Relaxed structures: SrFe2As2

In SrFe2As2, every As atom was replaced by P or Bi. Each began in the structure of SrFe2As2, and the atoms and the lattice relaxed within its symmetry.

SrFe2As2 (I4/mmm), relaxed in PBEsol (VASP):
{"group": "I4/mmm", "cell": {"a": 3.929, "c": 11.266}, "sites": [["As", "4e", 0, 0, 0.354], ["Fe", "4d", 0, 0.5, 0.25], ["Sr", "2a", 0, 0, 0]]}

SrFe2P2 (I4/mmm), relaxed in PBEsol (VASP):
{"group": "I4/mmm", "cell": {"a": 3.779, "c": 11.099}, "sites": [["Fe", "4d", 0, 0.5, 0.25], ["P", "4e", 0, 0, 0.3473], ["Sr", "2a", 0, 0, 0]]}

SrFe2P2 (I4/mmm), held on the lattice of SrFe2As2, relaxed in PBEsol (VASP):
{"group": "I4/mmm", "cell": {"a": 3.929, "c": 11.266}, "sites": [["Fe", "4d", 0, 0.5, 0.25], ["P", "4e", 0, 0, 0.3418], ["Sr", "2a", 0, 0, 0]]}
